Relaxed structures: Mg2STe

In Mg2STe, every Mg atom was replaced by Be, Mn or Ge. Each began in the structure of Mg2STe, and the atoms and the lattice relaxed within its symmetry.

Mg2STe (Pmc21), relaxed in LDA (VASP):
{"group": "Pmc2_1", "cell": {"a": 4.266, "b": 7.329, "c": 6.832}, "sites": [["Mg", "2a", 0, 0.3624, 0.974], ["Mg", "2b", 0.5, 0.189, 0.5289], ["S", "2a", 0, 0.335, 0.6193], ["Te", "2b", 0.5, 0.1768, 0.1238]]}

Mg2STe (Pmc21), relaxed in r2SCAN-L (VASP):
{"group": "Pmc2_1", "cell": {"a": 4.287, "b": 7.377, "c": 6.892}, "sites": [["Mg", "2a", 0, 0.3638, 0.974], ["Mg", "2b", 0.5, 0.1869, 0.528], ["S", "2a", 0, 0.3343, 0.6201], ["Te", "2b", 0.5, 0.1781, 0.1239]]}

Mg2STe (Pmc21), relaxed in r2SCAN50 (VASP):
{"group": "Pmc2_1", "cell": {"a": 4.262, "b": 7.379, "c": 6.878}, "sites": [["Mg", "2a", 0, 0.361, 0.9749], ["Mg", "2b", 0.5, 0.1894, 0.5269], ["S", "2a", 0, 0.3373, 0.6205], ["Te", "2b", 0.5, 0.1747, 0.1237]]}

Mg2STe (Pmc21), relaxed in vdW-DF-C09 (SIESTA):
{"group": "Pmc2_1", "cell": {"a": 4.342, "b": 7.429, "c": 6.944}, "sites": [["Mg", "2a", 0, 0.3635, 0.9745], ["Mg", "2b", 0.5, 0.1863, 0.5281], ["S", "2a", 0, 0.3328, 0.6198], ["Te", "2b", 0.5, 0.1795, 0.1236]]}

Be2STe (Pmc21), relaxed in r2SCAN (VASP):
{"group": "Pmc2_1", "cell": {"a": 3.725, "b": 6.433, "c": 6.124}, "sites": [["Be", "2a", 0, 0.3605, 0.9748], ["Be", "2b", 0.5, 0.1965, 0.5215], ["S", "2a", 0, 0.3423, 0.6246], ["Te", "2b", 0.5, 0.1716, 0.1251]]}

Be2STe (Pmc21), relaxed in r2SCAN-L (VASP):
{"group": "Pmc2_1", "cell": {"a": 3.716, "b": 6.419, "c": 6.111}, "sites": [["Be", "2a", 0, 0.3605, 0.9749], ["Be", "2b", 0.5, 0.1963, 0.5213], ["S", "2a", 0, 0.3424, 0.6247], ["Te", "2b", 0.5, 0.1717, 0.1251]]}

Be2STe (Pmc21), relaxed in r2SCAN50 (VASP):
{"group": "Pmc2_1", "cell": {"a": 3.69, "b": 6.385, "c": 6.076}, "sites": [["Be", "2a", 0, 0.3601, 0.9751], ["Be", "2b", 0.5, 0.1958, 0.5212], ["S", "2a", 0, 0.3423, 0.6247], ["Te", "2b", 0.5, 0.1715, 0.125]]}

Mn2STe (Pmc21), spin-polarized, relaxed in r2SCAN (VASP):
{"group": "Pmc2_1", "cell": {"a": 4.262, "b": 7.352, "c": 6.903}, "sites": [["Mn", "2a", 0, 0.3635, 0.9749], ["Mn", "2b", 0.5, 0.1889, 0.5251], ["S", "2a", 0, 0.3345, 0.6218], ["Te", "2b", 0.5, 0.1758, 0.1243]]}

Mn2STe (Pmc21), spin-polarized, relaxed in vdW-DF-C09 (SIESTA):
{"group": "Pmc2_1", "cell": {"a": 4.201, "b": 7.172, "c": 6.812}, "sites": [["Mn", "2a", 0, 0.3682, 0.9712], ["Mn", "2b", 0.5, 0.1891, 0.5272], ["S", "2a", 0, 0.3297, 0.6218], ["Te", "2b", 0.5, 0.1797, 0.1258]]}

Ge2STe (Pmc21), unstable to distortion according to a learned potential, relaxed in PBEsol (GPAW):
{"group": "Pmc2_1", "cell": {"a": 3.822, "b": 10.305, "c": 5.897}, "sites": [["Ge", "2a", 0, 0.3366, 0.0089], ["Ge", "2b", 0.5, 0.1786, 0.563], ["S", "2a", 0, 0.3276, 0.5935], ["Te", "2b", 0.5, 0.1501, 0.0806]]}

Ge2STe (Pmc21), unstable to distortion according to a learned potential, relaxed in r2SCAN (VASP) (doubtful: it relaxed to a cell whose proportions differ from the given one's by over 8%):
{"group": "Pmc2_1", "cell": {"a": 3.758, "b": 11.219, "c": 6.038}, "sites": [["Ge", "2a", 0, 0.334, 0.004], ["Ge", "2b", 0.5, 0.1798, 0.5587], ["S", "2a", 0, 0.3175, 0.5967], ["Te", "2b", 0.5, 0.1638, 0.0865]]}

Mn2STe (Pmc21), held on the lattice of Mg2STe, spin-polarized, relaxed in PBEsol (GPAW):
{"group": "Pmc2_1", "cell": {"a": 4.306, "b": 7.398, "c": 6.883}, "sites": [["Mn", "2a", 0, 0.3614, 0.9764], ["Mn", "2b", 0.5, 0.192, 0.526], ["S", "2a", 0, 0.3364, 0.621], ["Te", "2b", 0.5, 0.1738, 0.1226]]}

Mn2STe (Pmc21), held on the lattice of Mg2STe, spin-polarized, relaxed in r2SCAN (VASP):
{"group": "Pmc2_1", "cell": {"a": 4.305, "b": 7.416, "c": 6.925}, "sites": [["Mn", "2a", 0, 0.3633, 0.9759], ["Mn", "2b", 0.5, 0.1889, 0.5252], ["S", "2a", 0, 0.3347, 0.6215], ["Te", "2b", 0.5, 0.1759, 0.1234]]}
